Relaxed structures from a DFT study of Zr on Te's site in TeO2 (P41212)

They can include metastable forms and reference structures, such as a clean host or a free molecule. Learned potentials proposed many of the starting structures, and made any amorphous part.

A periodic cell (O32Te15Zr), relaxed in r2SCAN:
48
Lattice="-9.6885 0 0 0 -9.6885 0 -4.8443 -4.8443 7.7035" pbc="T T T"
Te -9.518 -4.743 0.018
Te -4.684 -4.685 0.001
O -3.056 -1.137 0.441
O -7.939 -5.989 0.542
O -3.122 -5.994 0.548
O -8.117 -1.288 0.53
O -8.91 -8.386 1.418
O -4.178 -8.423 1.405
O -4.145 -3.531 1.393
O -9.004 -3.651 1.47
Te -7.43 -2.337 1.916
Te -2.542 -2.27 1.866
Te -7.438 -7.153 1.957
Te -2.595 -7.116 1.973
O -10.793 -10.314 2.206
O -10.954 -5.539 2.438
O -6.164 -10.358 2.453
O -6.094 -5.504 2.547
O -8.534 -11.485 3.345
O -3.624 -11.369 3.286
O -8.533 -6.597 3.387
O -3.706 -6.591 3.403
Te -9.773 -9.838 3.763
Te -5.005 -9.849 3.851
Te -9.835 -4.991 3.852
Te -4.994 -4.928 3.938
O -11.433 -8.548 4.303
O -11.436 -3.683 4.315
O -6.524 -8.466 4.418
O -6.639 -3.685 4.359
O -10.347 -10.933 5.16
O -5.515 -11.005 5.252
O -10.385 -6.106 5.269
O -5.47 -5.942 5.501
Te -11.994 -12.279 5.746
Te -11.959 -7.438 5.734
Te -7.183 -12.27 5.789
Te -7.114 -7.387 5.84
O -8.493 -4.161 6.235
O -13.265 -9.023 6.3
O -8.373 -8.989 6.313
O -13.227 -4.065 6.283
O -6.13 -12.959 7.172
O -10.831 -12.782 7.162
O -10.836 -7.966 7.157
O -5.979 -7.899 7.263
Zr -14.391 -14.393 7.7
Te -9.587 -14.363 7.686

A periodic cell (O32Te15Zr, charge +2), relaxed in r2SCAN:
48
Lattice="-9.6885 0 0 0 -9.6885 0 -4.8443 -4.8443 7.7035" pbc="T T T"
Te -9.466 -4.749 0.017
O -7.752 -5.877 0.434
O -2.977 -1.129 0.41
O -8.267 -1.357 0.544
O -3.154 -5.974 0.562
O -8.755 -8.393 0.675
O -4.141 -8.444 1.429
O -4.177 -3.506 1.388
O -9.01 -3.721 1.523
Te -2.611 -2.338 1.844
Te -7.29 -7.025 1.878
Te -7.467 -2.337 1.923
Te -2.622 -7.071 2.004
O -10.675 -10.214 2.099
O -6.208 -10.359 2.455
O -11.14 -5.415 2.512
O -6.113 -5.51 2.575
O -8.711 -6.675 3.039
O -3.605 -11.37 3.276
O -8.577 -11.496 3.362
O -3.79 -6.601 3.425
Te -9.743 -9.81 3.726
Te -9.876 -5.033 3.849
Te -5.029 -9.875 3.852
Te -4.965 -4.901 3.965
O -11.444 -8.636 4.271
O -6.651 -3.734 4.336
O -6.522 -8.452 4.427
O -11.518 -3.868 4.662
O -10.352 -10.955 5.12
O -5.514 -11.054 5.247
O -10.258 -6.298 5.188
O -5.365 -5.829 5.595
Te -11.912 -7.467 5.694
Te -7.185 -12.314 5.776
Te -11.867 -12.131 5.819
Te -7.179 -7.452 5.856
O -8.567 -4.171 6.177
O -13.289 -8.984 6.269
O -8.344 -9.017 6.317
O -13.24 -13.594 7.024
O -10.817 -8 7.137
O -6.205 -13.12 7.154
O -10.72 -12.592 7.263
O -5.968 -7.803 7.292
Te -9.597 -14.313 7.684
Te -9.54 -9.542 7.701
Zr -5.116 -5.124 7.699

A periodic cell (O32Te15Zr, charge +4), relaxed in r2SCAN:
48
Lattice="-9.6885 0 0 0 -9.6885 0 -4.8443 -4.8443 7.7035" pbc="T T T"
Te -9.458 -4.704 0.013
Zr -0.461 -0.479 -0.001
O -7.816 -5.91 0.448
O -2.886 -1.099 0.422
O -8.809 -8.479 0.644
O -3.194 -5.973 0.585
O -8.345 -1.315 0.57
O -4.202 -3.45 1.368
O -4.144 -8.446 1.452
O -8.993 -3.715 1.545
Te -7.247 -6.957 1.924
Te -2.621 -2.354 1.87
Te -7.497 -2.297 1.928
Te -2.63 -7.075 2.014
O -10.693 -10.255 2.131
O -6.206 -10.372 2.441
O -11.089 -5.472 2.49
O -6.047 -5.505 2.51
O -8.634 -6.644 3.13
O -3.6 -11.361 3.303
O -8.567 -11.481 3.409
O -3.749 -6.595 3.473
Te -9.743 -9.803 3.718
Te -9.86 -5.02 3.85
Te -5.038 -9.882 3.853
Te -4.956 -4.899 3.971
O -11.438 -8.594 4.221
O -6.641 -3.737 4.289
O -6.515 -8.454 4.409
O -11.486 -3.806 4.579
O -10.346 -10.897 5.176
O -10.297 -6.259 5.206
O -5.532 -11.062 5.257
O -5.396 -5.85 5.561
Te -11.916 -7.464 5.674
Te -7.137 -12.349 5.769
Te -11.8 -12.091 5.765
Te -7.196 -7.452 5.826
O -13.292 -8.981 6.245
O -8.565 -4.153 6.156
O -8.298 -9.026 6.337
O -13.342 -13.648 7.093
O -6.147 -13.204 7.115
O -10.829 -8.031 7.115
O -10.76 -12.656 7.248
O -5.944 -7.704 7.281
Te -9.556 -14.307 7.687
Te -9.528 -9.521 7.7

A periodic cell (O32Te15Zr, charge +4, atomic moments summing to 1.7 μB), relaxed in r2SCAN:
48
Lattice="-9.6885 0 0 0 -9.6885 0 -4.8443 -4.8443 7.7035" pbc="T T T"
Te -9.455 -4.712 0.014
O -2.869 -1.092 0.425
O -7.816 -5.905 0.452
O -8.822 -8.509 0.627
O -3.194 -5.981 0.59
O -8.356 -1.324 0.568
O -4.194 -3.445 1.365
O -4.133 -8.442 1.457
O -9.005 -3.716 1.545
Te -7.237 -6.943 1.935
Te -7.502 -2.301 1.921
Te -2.61 -2.349 1.875
Te -2.627 -7.076 2.027
O -10.695 -10.265 2.142
O -6.217 -10.377 2.441
O -11.086 -5.477 2.488
O -6.045 -5.475 2.511
O -8.63 -6.639 3.139
O -3.609 -11.362 3.296
O -8.569 -11.49 3.408
O -3.743 -6.593 3.484
Te -9.723 -9.808 3.714
Te -9.854 -5.013 3.849
Te -5.045 -9.89 3.853
Te -4.961 -4.877 3.978
O -11.441 -8.593 4.213
O -6.649 -3.73 4.288
O -6.515 -8.456 4.41
O -11.482 -3.793 4.563
O -10.317 -10.894 5.18
O -10.317 -6.249 5.207
O -5.534 -11.067 5.26
O -5.414 -5.848 5.551
Te -11.919 -7.472 5.668
Te -7.146 -12.354 5.778
Te -11.785 -12.083 5.76
Te -7.192 -7.448 5.823
O -13.29 -8.975 6.242
O -8.564 -4.166 6.153
O -8.286 -9.03 6.339
O -13.356 -13.661 7.085
O -6.169 -13.209 7.129
O -10.829 -8.042 7.109
O -10.75 -12.656 7.246
O -5.936 -7.694 7.277
Te -9.557 -14.302 7.688
Te -9.515 -9.515 7.701
Zr -5.327 -5.335 7.7

A periodic cell (O32Te15Zr, charge -2), relaxed in r2SCAN:
48
Lattice="-9.6885 0 0 0 -9.6885 0 -4.8443 -4.8443 7.7035" pbc="T T T"
Te -9.539 -4.752 0.042
Te -4.676 -4.721 0.117
O -3.521 -1.459 0.317
O -3.117 -6.119 0.537
O -8.082 -1.267 0.535
O -7.932 -5.961 0.569
O -1.296 -10.236 1.145
O -8.909 -8.364 1.321
O -4.074 -8.566 1.443
O -4.078 -3.705 1.55
O -9.023 -3.649 1.473
Te -2.398 -2.017 1.779
Te -7.5 -7.223 1.946
Te -7.424 -2.318 1.935
Te -2.546 -7.154 2.005
O -6.224 -10.311 2.46
O -10.982 -5.51 2.469
O -6.115 -5.546 2.652
O -3.625 -11.177 3.169
O -8.548 -11.598 3.372
O -8.606 -6.653 3.358
O -3.695 -6.616 3.397
Te -10.022 -10.087 3.846
Te -4.983 -9.789 3.796
Te -9.8 -4.999 3.858
Te -4.966 -4.891 3.95
O -6.605 -3.635 4.348
O -11.556 -8.58 4.395
O -11.221 -3.566 4.369
O -6.557 -8.456 4.463
O -5.474 -10.954 5.198
O -10.384 -6.111 5.268
O -10.13 -10.917 5.586
O -5.413 -5.838 5.568
Te -11.897 -12.217 5.801
Te -7.138 -12.195 5.765
Te -11.982 -7.436 5.804
Te -7.197 -7.442 5.895
O -13.1 -4.025 6.192
O -13.295 -9.006 6.337
O -8.464 -4.109 6.285
O -8.322 -8.989 6.452
O -5.997 -12.814 7.087
O -10.847 -7.987 7.201
O -10.864 -12.73 7.319
O -5.98 -7.912 7.264
Zr -14.389 -14.416 7.584
Te -9.614 -14.381 7.677

A periodic cell (O32Te15Zr, charge -1, atomic moments summing to 0.7 μB), relaxed in r2SCAN:
48
Lattice="-9.6885 0 0 0 -9.6885 0 -4.8443 -4.8443 7.7035" pbc="T T T"
Te -9.535 -4.743 0.032
Te -4.72 -4.699 0.079
O -3.425 -1.41 0.246
O -8.035 -1.269 0.512
O -3.152 -6.071 0.551
O -7.98 -5.993 0.578
O -1.2 -10.382 1.387
O -4.094 -8.54 1.427
O -8.923 -8.424 1.396
O -9.029 -3.631 1.464
O -4.174 -3.648 1.515
Te -2.453 -2.168 1.696
Te -7.421 -2.322 1.931
Te -7.509 -7.218 1.971
Te -2.58 -7.137 1.998
O -6.123 -10.379 2.441
O -11.003 -5.5 2.473
O -6.144 -5.568 2.653
O -3.442 -11.154 3.177
O -8.54 -11.485 3.351
O -8.63 -6.663 3.379
O -3.719 -6.625 3.41
Te -4.937 -9.839 3.809
Te -9.844 -9.876 3.879
Te -9.83 -4.977 3.858
Te -4.997 -4.918 3.959
O -11.274 -3.55 4.348
O -11.435 -8.512 4.4
O -6.547 -8.518 4.442
O -6.642 -3.675 4.364
O -5.414 -11.039 5.182
O -10.406 -6.051 5.3
O -10.183 -10.857 5.445
O -5.433 -5.873 5.575
Te -11.982 -12.259 5.802
Te -7.136 -12.226 5.785
Te -11.977 -7.4 5.809
Te -7.176 -7.434 5.838
O -13.143 -4.056 6.237
O -13.272 -9.004 6.332
O -8.486 -4.088 6.271
O -8.365 -8.967 6.419
O -6.037 -12.885 7.131
O -10.854 -7.947 7.216
O -6.002 -7.904 7.244
O -10.851 -12.704 7.264
Zr -14.421 -14.458 7.665
Te -9.632 -14.358 7.665

A periodic cell (O32Te15Zr, charge +3, atomic moments summing to 0.8 μB), relaxed in r2SCAN:
48
Lattice="-9.6885 0 0 0 -9.6885 0 -4.8443 -4.8443 7.7035" pbc="T T T"
Te -9.456 -4.727 0.017
O -7.807 -5.922 0.449
O -2.88 -1.115 0.43
O -8.826 -8.506 0.617
O -3.143 -5.954 0.564
O -8.364 -1.319 0.574
O -4.147 -8.424 1.427
O -4.19 -3.479 1.379
O -9.018 -3.715 1.536
Te -7.235 -6.952 1.936
Te -2.614 -2.374 1.872
Te -7.494 -2.312 1.917
Te -2.628 -7.055 2.006
O -10.7 -10.26 2.143
O -6.216 -10.359 2.448
O -6.102 -5.46 2.534
O -11.119 -5.429 2.513
O -8.665 -6.652 3.091
O -3.606 -11.379 3.291
O -8.566 -11.496 3.395
O -3.809 -6.577 3.417
Te -9.733 -9.81 3.721
Te -5.037 -9.883 3.852
Te -9.859 -5.016 3.85
Te -4.963 -4.888 3.975
O -11.421 -8.655 4.281
O -6.653 -3.725 4.303
O -6.532 -8.451 4.411
O -11.494 -3.824 4.609
O -10.302 -10.947 5.162
O -10.271 -6.277 5.187
O -5.515 -11.063 5.253
O -5.413 -5.856 5.552
Te -11.897 -7.473 5.693
Te -7.156 -12.344 5.783
Te -11.794 -12.08 5.762
Te -7.216 -7.455 5.827
O -8.561 -4.177 6.165
O -13.27 -8.991 6.273
O -8.32 -9.032 6.323
O -13.349 -13.671 7.082
O -6.163 -13.215 7.125
O -10.798 -7.991 7.136
O -10.764 -12.649 7.25
O -5.958 -7.712 7.272
Te -9.57 -14.302 7.685
Te -9.535 -9.538 7.701
Zr -5.332 -5.338 7.7

A periodic cell (O32Te15Zr, charge +4), relaxed in r2SCAN:
48
Lattice="-9.6885 0 0 0 -9.6885 0 -4.8443 -4.8443 7.7035" pbc="T T T"
Te -4.632 -4.524 0.056
O -2.02 -1.052 0.399
Zr -9.828 -9.666 0.573
O -3.137 -5.844 0.555
O -8.253 -1.227 0.617
O -8.032 -6.231 0.783
O -3.919 -3.112 1.101
O -4.151 -8.416 1.317
O -9.043 -3.63 1.375
Te -7.377 -2.373 1.839
Te -2.572 -7.055 1.879
Te -2.261 -2.282 1.851
O -8.842 -8.467 1.985
O -6.094 -10.386 2.111
Te -7.666 -7.055 2.413
O -10.529 -10.407 2.518
O -6.074 -5.928 2.522
O -11.046 -5.514 2.481
O -3.431 -11.071 3.053
O -3.638 -6.752 3.396
Te -4.906 -9.868 3.469
O -8.156 -11.634 3.592
O -8.657 -6.283 3.757
O -6.918 -8.167 3.928
Te -4.969 -5.186 3.957
Te -10.104 -4.797 3.956
Te -9.734 -9.765 4.139
O -6.562 -3.939 4.257
O -11.277 -8.548 4.393
O -11.856 -3.642 4.458
O -5.502 -11.065 4.822
Te -7.093 -12.21 5.357
O -10.422 -11.074 5.374
O -5.438 -6.306 5.38
O -10.641 -5.908 5.378
Te -12.025 -7.458 5.792
Te -7.147 -7.334 5.788
Te -12.061 -12.111 5.862
O -8.553 -3.984 6.115
O -8.538 -9.008 6.162
O -13.086 -9.222 6.336
O -4.362 -13.638 6.401
O -5.597 -12.997 6.901
O -6.025 -8.317 6.924
O -10.879 -7.821 7.23
O -11.115 -13.028 7.253
Te -9.617 -14.266 7.536
Te -14.34 -9.65 7.67

A periodic cell (O32Te15Zr, charge +4, net moment 2 μB), relaxed in HSE06:
48
Lattice="-9.6885 0 0 0 -9.6885 0 -4.8443 -4.8443 7.7035" pbc="T T T"
Te -9.44 -4.705 0.016
O -2.873 -1.086 0.424
O -7.83 -5.906 0.459
O -8.817 -8.522 0.619
O -3.207 -5.981 0.59
O -8.366 -1.329 0.56
O -4.12 -8.438 1.446
O -4.186 -3.447 1.362
O -8.985 -3.716 1.54
Te -7.252 -6.929 1.938
Te -7.519 -2.28 1.916
Te -2.628 -2.33 1.86
Te -2.648 -7.055 2.032
O -10.687 -10.27 2.14
O -6.213 -10.389 2.442
O -11.084 -5.489 2.487
O -6.047 -5.492 2.523
O -8.63 -6.631 3.14
O -3.606 -11.348 3.283
O -8.57 -11.471 3.401
O -3.743 -6.582 3.487
Te -9.739 -9.818 3.713
Te -9.873 -5.031 3.85
Te -5.062 -9.908 3.853
Te -4.971 -4.894 3.98
O -11.429 -8.592 4.21
O -6.629 -3.731 4.295
O -6.501 -8.453 4.422
O -11.475 -3.793 4.562
O -10.333 -10.896 5.17
O -10.33 -6.247 5.209
O -5.545 -11.062 5.259
O -5.417 -5.843 5.553
Te -11.898 -7.494 5.663
Te -7.125 -12.37 5.782
Te -11.771 -12.098 5.758
Te -7.173 -7.465 5.838
O -8.563 -4.145 6.16
O -13.287 -8.962 6.253
O -8.288 -9.021 6.343
O -13.369 -13.657 7.09
O -6.174 -13.22 7.136
O -10.829 -8.055 7.108
O -10.751 -12.67 7.239
O -5.931 -7.697 7.279
Te -9.551 -14.288 7.687
Te -9.501 -9.502 7.701
Zr -5.318 -5.325 7.699

A periodic cell (O32Te15Zr, charge +3, net moment 1 μB), relaxed in HSE06:
48
Lattice="-9.6885 0 0 0 -9.6885 0 -4.8443 -4.8443 7.7035" pbc="T T T"
Te -9.43 -4.725 0.026
O -2.877 -1.109 0.431
O -7.826 -5.927 0.465
O -8.827 -8.535 0.611
O -3.156 -5.944 0.574
O -8.376 -1.336 0.557
O -4.145 -8.41 1.406
O -4.189 -3.477 1.371
O -8.998 -3.719 1.537
Te -2.631 -2.359 1.857
Te -7.511 -2.293 1.911
Te -2.642 -7.04 2.007
Te -7.249 -6.938 1.952
O -10.686 -10.255 2.138
O -6.215 -10.365 2.451
O -11.106 -5.445 2.507
O -6.106 -5.477 2.554
O -8.664 -6.651 3.109
O -3.605 -11.369 3.275
O -8.573 -11.477 3.383
O -3.805 -6.562 3.416
Te -9.745 -9.814 3.717
Te -5.052 -9.897 3.852
Te -9.87 -5.027 3.85
Te -4.968 -4.901 3.98
O -11.406 -8.65 4.282
O -6.632 -3.731 4.316
O -6.522 -8.449 4.428
O -11.493 -3.822 4.591
O -10.319 -10.952 5.143
O -10.286 -6.265 5.192
O -5.52 -11.061 5.251
O -5.406 -5.843 5.558
Te -11.78 -12.094 5.747
Te -11.883 -7.487 5.691
Te -7.136 -12.359 5.79
Te -7.203 -7.471 5.842
O -8.563 -4.156 6.164
O -13.255 -8.989 6.293
O -8.317 -9.03 6.331
O -13.377 -13.673 7.088
O -6.179 -13.226 7.142
O -10.788 -8.002 7.124
O -10.769 -12.669 7.234
O -5.953 -7.708 7.27
Te -9.568 -14.277 7.676
Te -9.527 -9.528 7.7
Zr -5.327 -5.333 7.7

A periodic cell (O32Te15Zr, charge +2), relaxed in HSE06:
48
Lattice="-9.6885 0 0 0 -9.6885 0 -4.8443 -4.8443 7.7035" pbc="T T T"
Te -9.437 -4.736 0.02
O -7.756 -5.871 0.443
O -3.001 -1.137 0.408
O -8.271 -1.358 0.531
O -3.168 -5.969 0.564
O -8.742 -8.399 0.673
O -4.13 -8.44 1.423
O -4.173 -3.512 1.382
O -8.997 -3.716 1.523
Te -2.639 -2.326 1.828
Te -7.304 -7.006 1.883
Te -7.487 -2.316 1.915
Te -2.64 -7.055 2.002
O -10.661 -10.213 2.081
O -6.202 -10.374 2.455
O -11.14 -5.425 2.515
O -6.124 -5.53 2.602
O -8.716 -6.661 3.037
O -3.61 -11.363 3.265
O -8.574 -11.481 3.359
O -3.791 -6.585 3.422
Te -9.763 -9.828 3.714
Te -9.886 -5.044 3.849
Te -5.046 -9.89 3.853
Te -4.981 -4.919 3.98
O -11.429 -8.636 4.275
O -6.637 -3.732 4.34
O -6.516 -8.454 4.438
O -11.504 -3.873 4.661
O -10.373 -10.969 5.094
O -5.529 -11.048 5.249
O -10.267 -6.298 5.183
O -5.362 -5.815 5.614
Te -11.897 -7.484 5.694
Te -7.159 -12.337 5.787
Te -11.848 -12.148 5.813
Te -7.169 -7.477 5.871
O -8.563 -4.157 6.176
O -13.284 -8.973 6.275
O -8.35 -9.013 6.321
O -13.244 -13.585 7.027
O -10.812 -8.014 7.132
O -6.203 -13.125 7.17
O -10.715 -12.596 7.254
O -5.977 -7.827 7.293
Te -9.583 -14.283 7.68
Te -9.535 -9.536 7.7
Zr -5.091 -5.099 7.7

A periodic cell (O32Te15Zr), relaxed in HSE06:
48
Lattice="-9.6885 0 0 0 -9.6885 0 -4.8443 -4.8443 7.7035" pbc="T T T"
Te -9.495 -4.723 0.021
Te -4.673 -4.673 0
O -3.07 -1.138 0.444
O -7.951 -5.99 0.545
O -3.132 -5.991 0.548
O -8.135 -1.278 0.525
O -8.91 -8.384 1.411
O -4.169 -8.421 1.402
O -4.139 -3.531 1.389
O -8.992 -3.648 1.471
Te -7.454 -2.314 1.912
Te -2.56 -2.257 1.861
Te -7.458 -7.145 1.956
Te -2.612 -7.1 1.97
O -10.792 -10.32 2.204
O -10.954 -5.551 2.441
O -6.162 -10.369 2.457
O -6.092 -5.517 2.555
O -8.534 -11.469 3.345
O -3.626 -11.357 3.276
O -8.537 -6.588 3.381
O -3.701 -6.577 3.399
Te -9.795 -9.852 3.761
Te -5.016 -9.859 3.853
Te -9.846 -5.001 3.852
Te -5.009 -4.95 3.945
O -11.422 -8.542 4.304
O -11.428 -3.687 4.321
O -6.512 -8.467 4.428
O -6.625 -3.686 4.357
O -5.526 -11.002 5.249
O -10.359 -10.932 5.153
O -10.397 -6.106 5.264
O -5.475 -5.943 5.505
Te -11.987 -12.298 5.747
Te -11.944 -7.455 5.734
Te -7.156 -12.299 5.793
Te -7.102 -7.403 5.845
O -8.49 -4.148 6.233
O -13.264 -9.013 6.303
O -8.372 -8.982 6.317
O -13.223 -4.065 6.29
O -6.12 -12.976 7.179
O -10.832 -12.794 7.159
O -10.834 -7.975 7.155
O -5.98 -7.913 7.26
Zr -14.373 -14.374 7.699
Te -9.566 -14.339 7.682

A periodic cell (O32Te15Zr, charge -1, net moment 1 μB), relaxed in HSE06:
48
Lattice="-9.6885 0 0 0 -9.6885 0 -4.8443 -4.8443 7.7035" pbc="T T T"
Te -9.514 -4.731 0.038
Te -4.709 -4.687 0.09
O -3.431 -1.397 0.243
O -8.054 -1.263 0.509
O -3.158 -6.068 0.552
O -7.991 -5.995 0.586
O -1.194 -10.384 1.344
O -4.087 -8.537 1.417
O -8.93 -8.424 1.391
O -4.179 -3.651 1.519
O -9.018 -3.627 1.466
Te -2.457 -2.135 1.679
Te -7.44 -2.298 1.928
Te -7.532 -7.214 1.971
Te -2.597 -7.119 1.996
O -6.112 -10.392 2.438
O -11 -5.513 2.477
O -6.141 -5.586 2.664
O -3.422 -11.114 3.153
O -8.536 -11.458 3.35
O -8.636 -6.664 3.378
O -3.711 -6.616 3.41
Te -4.943 -9.849 3.804
Te -9.848 -9.881 3.909
Te -9.846 -4.993 3.862
Te -5.007 -4.939 3.964
O -11.421 -8.507 4.413
O -6.634 -3.679 4.362
O -11.272 -3.56 4.354
O -6.546 -8.532 4.453
O -5.411 -11.047 5.166
O -10.42 -6.052 5.301
O -10.187 -10.854 5.444
O -5.431 -5.876 5.571
Te -11.979 -12.287 5.802
Te -7.122 -12.25 5.784
Te -7.165 -7.459 5.843
Te -11.967 -7.41 5.818
O -13.146 -4.053 6.241
O -13.263 -9.001 6.342
O -8.496 -4.066 6.264
O -8.367 -8.954 6.428
O -6.043 -12.905 7.133
O -10.852 -7.955 7.219
O -5.998 -7.927 7.239
O -10.855 -12.711 7.26
Zr -14.423 -14.449 7.667
Te -9.618 -14.337 7.659

A periodic cell (O32Te15Zr, charge -2), relaxed in HSE06:
48
Lattice="-9.6885 0 0 0 -9.6885 0 -4.8443 -4.8443 7.7035" pbc="T T T"
Te -9.521 -4.746 0.046
Te -4.671 -4.714 0.135
O -3.519 -1.442 0.329
O -3.127 -6.123 0.539
O -8.106 -1.265 0.531
O -7.953 -5.964 0.586
O -1.292 -10.233 1.104
O -8.918 -8.371 1.319
O -4.066 -8.57 1.438
O -9.018 -3.645 1.469
O -4.086 -3.716 1.556
Te -2.389 -1.981 1.77
Te -7.53 -7.225 1.95
Te -7.444 -2.301 1.927
Te -2.562 -7.139 2.007
O -6.208 -10.33 2.452
O -10.982 -5.52 2.475
O -6.119 -5.569 2.676
O -3.589 -11.122 3.153
O -8.54 -11.579 3.366
O -8.623 -6.66 3.358
O -3.689 -6.609 3.395
Te -4.992 -9.796 3.787
Te -10.013 -10.085 3.865
Te -9.813 -5.014 3.862
Te -4.976 -4.91 3.955
O -6.596 -3.638 4.348
O -11.533 -8.574 4.403
O -11.21 -3.57 4.375
O -6.563 -8.464 4.471
O -5.473 -10.962 5.174
O -10.398 -6.108 5.269
O -10.145 -10.923 5.572
O -5.408 -5.831 5.571
Te -11.888 -12.233 5.799
Te -7.123 -12.212 5.762
Te -11.966 -7.449 5.81
Te -7.195 -7.472 5.901
O -13.094 -4.021 6.192
O -13.287 -9.002 6.348
O -8.467 -4.087 6.287
O -8.335 -8.982 6.46
O -5.997 -12.82 7.084
O -10.845 -7.997 7.205
O -10.866 -12.725 7.316
O -5.988 -7.938 7.264
Zr -14.389 -14.405 7.569
Te -9.6 -14.361 7.672

A periodic cell (O32Te15Zr, charge +4), relaxed in HSE06:
48
Lattice="-9.6885 0 0 0 -9.6885 0 -4.8443 -4.8443 7.7035" pbc="T T T"
Te -4.609 -4.487 0.057
O -1.955 -1.053 0.394
Zr -9.796 -9.633 0.608
O -3.164 -5.844 0.557
O -8.276 -1.237 0.644
O -7.979 -6.209 0.824
O -3.87 -3.077 1.07
O -4.128 -8.422 1.279
O -9.062 -3.624 1.38
Te -7.402 -2.389 1.844
Te -2.24 -2.253 1.842
Te -2.604 -7.043 1.871
O -8.805 -8.444 1.992
O -6.087 -10.44 2.093
O -10.526 -10.383 2.535
Te -7.691 -7.011 2.458
O -11.087 -5.506 2.485
O -6.077 -5.963 2.554
O -3.411 -11.022 3.015
Te -4.923 -9.902 3.439
O -3.653 -6.78 3.389
O -8.142 -11.661 3.596
O -8.694 -6.228 3.761
O -6.956 -8.13 3.934
Te -4.965 -5.228 3.961
Te -10.172 -4.781 3.952
Te -9.757 -9.768 4.157
O -6.545 -3.979 4.266
O -11.262 -8.539 4.412
O -11.906 -3.627 4.46
O -5.484 -11.108 4.779
Te -7.069 -12.243 5.339
O -10.463 -11.067 5.367
O -5.424 -6.347 5.374
O -10.696 -5.886 5.369
Te -12.02 -7.463 5.803
Te -7.119 -7.341 5.799
Te -12.07 -12.119 5.871
O -8.562 -3.966 6.086
O -8.539 -8.997 6.163
O -4.357 -13.657 6.445
O -13.067 -9.223 6.373
O -5.575 -13.018 6.905
O -6.032 -8.375 6.895
O -11.102 -13.043 7.214
O -10.865 -7.811 7.218
Te -9.606 -14.248 7.504
Te -14.327 -9.647 7.68

A periodic cell (O32Te15Zr, charge +4, net moment 2 μB), relaxed in DD-RSH-CAM:
48
Lattice="-9.6885 0 0 0 -9.6885 0 -4.8443 -4.8443 7.7035" pbc="T T T"
Te -9.366 -4.782 0.014
O -2.848 -1.076 0.42
O -7.84 -5.943 0.499
O -8.394 -1.368 0.541
O -8.821 -8.562 0.605
O -3.165 -5.888 0.625
O -4.163 -3.386 1.336
O -4.172 -8.364 1.392
O -8.972 -3.749 1.513
Te -2.654 -2.265 1.842
Te -7.598 -2.346 1.877
Te -2.668 -7 2.02
Te -7.257 -6.925 1.985
O -10.697 -10.27 2.138
O -6.222 -10.338 2.461
O -11.089 -5.488 2.512
O -6.132 -5.495 2.591
O -8.65 -6.636 3.131
O -3.607 -11.158 3.248
O -8.601 -11.483 3.335
O -3.81 -6.523 3.417
Te -9.766 -9.843 3.701
Te -9.895 -5.049 3.849
Te -5.121 -9.964 3.856
Te -4.995 -4.92 3.99
O -11.369 -8.658 4.279
O -6.637 -3.758 4.362
O -6.311 -8.446 4.46
O -11.479 -3.811 4.566
O -10.339 -10.979 5.101
O -5.499 -11.066 5.248
O -10.332 -6.249 5.183
O -5.421 -5.851 5.552
Te -11.766 -12.106 5.714
Te -11.844 -7.513 5.675
Te -7.19 -12.451 5.825
Te -7.112 -7.485 5.856
O -8.591 -4.137 6.187
O -13.213 -9.016 6.308
O -8.223 -8.997 6.37
O -13.4 -13.671 7.091
O -10.733 -8.013 7.07
O -6.209 -13.249 7.158
O -10.779 -12.682 7.196
O -5.929 -7.657 7.287
Te -9.621 -14.216 7.69
Te -9.465 -9.468 7.7
Zr -5.32 -5.331 7.698

A periodic cell (O32Te15Zr, charge +3, net moment 1 μB), relaxed in DD-RSH-CAM:
48
Lattice="-9.6885 0 0 0 -9.6885 0 -4.8443 -4.8443 7.7035" pbc="T T T"
Te -9.4 -4.716 0.032
O -2.864 -1.098 0.447
O -7.841 -5.912 0.509
O -8.842 -8.54 0.594
O -3.169 -5.894 0.622
O -8.386 -1.329 0.578
O -4.184 -3.441 1.335
O -4.131 -8.368 1.364
O -8.985 -3.705 1.519
Te -7.533 -2.28 1.909
Te -2.658 -2.341 1.851
Te -2.666 -7.008 2.012
Te -7.272 -6.919 1.974
O -10.68 -10.258 2.138
O -6.247 -10.375 2.483
O -11.115 -5.461 2.531
O -6.143 -5.503 2.611
O -8.682 -6.626 3.1
O -3.639 -11.346 3.235
O -8.589 -11.477 3.356
O -3.829 -6.531 3.393
Te -9.753 -9.839 3.701
Te -9.888 -5.045 3.85
Te -5.078 -9.924 3.852
Te -4.992 -4.909 3.994
O -11.375 -8.675 4.305
O -6.632 -3.747 4.343
O -6.498 -8.482 4.468
O -11.468 -3.841 4.6
O -10.347 -10.989 5.085
O -5.531 -11.094 5.22
O -10.303 -6.274 5.167
O -5.409 -5.837 5.557
Te -11.761 -12.118 5.725
Te -11.85 -7.511 5.686
Te -7.124 -12.382 5.793
Te -7.185 -7.497 5.848
O -8.55 -4.145 6.181
O -13.213 -8.975 6.336
O -8.281 -9.023 6.369
O -13.382 -13.689 7.104
O -6.172 -13.237 7.121
O -10.738 -8.015 7.076
O -10.754 -12.684 7.189
O -5.942 -7.693 7.255
Te -9.559 -14.247 7.67
Te -9.499 -9.501 7.701
Zr -5.321 -5.328 7.7
